Relaxed structures: KP2BiSe6

In KP2BiSe6, every K atom was replaced by Na, Rb or Cs. Each began in the structure of KP2BiSe6, and the atoms and the lattice relaxed within its symmetry.

KP2BiSe6 (P21), relaxed in PBE (Quantum ESPRESSO):
{"group": "P2_1", "cell": {"a": 7.064, "b": 7.817, "c": 10.57, "beta": 92.39}, "sites": [["Bi", "2a", 0.2084, 0.2118, 0.016], ["K", "2a", 0.2995, 0.4544, 0.4971], ["P", "2a", 0.2081, 0.9706, 0.2936], ["P", "2a", 0.3121, 0.7513, 0.1722], ["Se", "2a", 0.0535, 0.5569, 0.8163], ["Se", "2a", 0.08, 0.5567, 0.1713], ["Se", "2a", 0.179, 0.8847, 0.485], ["Se", "2a", 0.3513, 0.8708, 0.9803], ["Se", "2a", 0.419, 0.1562, 0.7452], ["Se", "2a", 0.4209, 0.173, 0.2668]]}

RbP2BiSe6 (P21), held on the lattice of KP2BiSe6, relaxed in PBE (Quantum ESPRESSO):
{"group": "P2_1", "cell": {"a": 7.065, "b": 7.818, "c": 10.566, "beta": 92.38}, "sites": [["Bi", "2a", 0.2101, 0.2124, 0.0138], ["P", "2a", 0.2145, 0.9724, 0.2914], ["P", "2a", 0.3114, 0.7504, 0.1701], ["Rb", "2a", 0.2891, 0.4474, 0.4978], ["Se", "2a", 0.0501, 0.5584, 0.8147], ["Se", "2a", 0.0798, 0.5562, 0.1717], ["Se", "2a", 0.1953, 0.893, 0.4851], ["Se", "2a", 0.3481, 0.8703, 0.9783], ["Se", "2a", 0.4178, 0.1547, 0.7502], ["Se", "2a", 0.4287, 0.1712, 0.2586]]}
